Computed properties of LuMnNi4In2 (R-3m)

The starting structure is that of Ni2MnIn (Fm-3m), with 1/2 of the Mn replaced by Lu in one ordered arrangement.

How was it computed?
The geometry is from PBE (VASP, 500 eV cutoff) under symmetry constraints. Values from the machine-learned potential PET-OMat-S follow a separate relaxation.

Computing times, on virtual CPUs of a shared server
Method | k-points | One run
PBE (VASP) | 11×11×11 | 3.2 min on 16 CPUs
PET-OMat-S | n/a | under 1 s on 1 CPU
One run is the wall time to compute the 8-atom cell from scratch, at fixed geometry with those k-points, plus any analysis of its bands, orbitals and charges, which differs between methods.

The density of states is a broadened average over interpolated bands, and can be 20% or more from the value at the Fermi level itself. The formation energy's elemental references include antiferromagnetic fcc Mn. Bulk LuMnNi4In2 was computed with parallel spins. At its relaxed geometry under PBE, one antiparallel start ends about 75 meV per magnetic atom higher, and no other order was tried.

What does the calculation predict?
Property | PBE | PET-OMat-S
Formation energy (eV/atom) | −0.242 | −0.240
Spin moment per atom (μB) | 0.53 | n/a
Volume per atom (Å³) | 15.28 | 15.18
Bulk modulus (GPa) | n/a | 113
Density of states at E_F (states/eV per atom) | 0.59 | n/a

It has no band gap in PBE, and the states at the Fermi level are mainly Ni d.

What is known of its stability?
At 0 K, PET-OMat-S finds it unstable, with imaginary vibration in a supercell of 32 atoms (down to 28i cm⁻¹).

Where are the atoms?
The crystal is trigonal (R-3m). Its primitive cell in extended XYZ format, in Å:
8
Lattice="-2.201 -3.8123 0 -2.201 3.8123 0 2.201 -1.2708 -7.2823" pbc="T T T"
Mn 0 -2.542 -3.641
Ni 0 -2.542 -6.182
Ni -2.201 1.271 -1.101
Ni 0 0 -2.782
Ni -2.201 -1.271 -4.5
In -2.201 -1.271 -1.885
In 0 0 -5.397
Lu 0 0 0